Relaxed structures: TiMoC

The outermost plane of Ti on both faces of a (110) film of TiMoC was replaced by V, Zr or Hf. The film has 15 atoms in its cell. They relaxed, at the in-plane lattice that an earlier step gave it.

A (110) film of TiMoC, about 8 Å thick, relaxed in PBEsol:
15
Lattice="5.1952 0 0 -1.7693 4.8846 0 0 0 18.966" pbc="T T F"
C 2.577 3.607 6.517
Ti 0.963 4.807 6.575
Mo 4.022 2.328 6.866
C -0.036 3.666 7.923
Mo 1.616 2.428 7.979
Ti -1.747 4.85 8.013
Mo 2.574 0.016 9.483
C 0.878 1.206 9.483
Ti -0.853 2.42 9.483
Mo -0.02 0.096 10.987
C 3.449 1.228 11.043
Ti 1.753 2.433 10.953
Mo -0.875 2.753 12.1
C 2.625 3.675 12.449
Ti 0.947 4.784 12.391

A (110) film of TiMoC, about 8 Å thick, with V for the outermost Ti, relaxed in PBEsol:
15
Lattice="5.1952 0 0 -1.7693 4.8846 0 0 0 18.9325" pbc="T T F"
C 2.553 3.742 6.515
Mo 4.036 2.493 6.671
V 2.887 0.084 6.955
C -0.011 3.63 7.897
Ti 0.091 0.003 7.97
Mo 1.677 2.444 7.972
Mo 2.597 0 9.466
C 0.886 1.2 9.466
Ti -0.835 2.408 9.466
Mo 5.181 0.033 10.961
C 3.492 1.217 11.036
Ti 1.741 2.356 10.963
V 0.848 4.584 11.978
Mo 4.17 2.683 12.262
C 2.49 3.652 12.417

A (110) film of TiMoC, about 8 Å thick, with Zr for the outermost Ti, relaxed in PBEsol:
15
Lattice="5.1952 0 0 -1.7693 4.8846 0 0 0 18.9325" pbc="T T F"
Zr 0.836 4.723 6.263
C 2.589 3.522 6.444
Mo 4.02 2.253 6.88
C -0.059 3.667 7.926
Mo 1.592 2.42 7.951
Ti 3.404 4.807 8.037
Mo 2.578 0.014 9.466
C 0.877 1.207 9.466
Ti -0.853 2.42 9.466
Ti 1.778 2.49 10.895
Mo -0.021 0.121 10.982
C 3.44 1.249 11.007
Mo -0.805 2.78 12.052
C 2.709 3.693 12.489
Zr 2.753 0.047 12.669

A (110) film of TiMoC, about 8 Å thick, with Hf for the outermost Ti, relaxed in PBEsol:
15
Lattice="5.1952 0 0 -1.7693 4.8846 0 0 0 18.9325" pbc="T T F"
Hf 0.85 4.751 6.319
C 2.584 3.543 6.449
Mo 4.022 2.277 6.861
Mo 1.601 2.409 7.942
C -0.051 3.664 7.928
Ti 3.412 4.813 8.029
Mo 2.583 0.01 9.466
C 0.881 1.204 9.466
Ti -0.849 2.418 9.466
Ti 1.775 2.479 10.903
Mo -0.007 0.117 10.991
C 3.446 1.242 11.004
Mo -0.828 2.77 12.072
C 2.688 3.691 12.484
Hf 2.731 0.025 12.613
